Relaxed structures: In2AlN2P

In In2AlN2P, every P atom was replaced by As or Sb. Each began in the structure of In2AlN2P, and the atoms and the lattice relaxed within its symmetry.

In2AlN2As (Pm), held on the lattice of In2AlN2P, relaxed in PBEsol:
{"group": "Pm", "cell": {"a": 6.224, "b": 3.548, "c": 8.896, "beta": 92.89}, "sites": [["Al", "1b", 0.4862, 0.5, 0.0473], ["Al", "1b", 0.8844, 0.5, 0.6412], ["As", "1a", 0.3377, 0, 0.4236], ["As", "1b", 0.5654, 0.5, 0.7873], ["In", "1a", 0.305, 0, 0.7017], ["In", "1a", 0.7081, 0, 0.3388], ["In", "1a", 0.9598, 0, 0.9754], ["In", "1b", 0.1277, 0.5, 0.2862], ["N", "1a", 0.6349, 0, 0.0964], ["N", "1a", 0.9684, 0, 0.7243], ["N", "1b", 0.165, 0.5, 0.0476], ["N", "1b", 0.8575, 0.5, 0.4302]]}
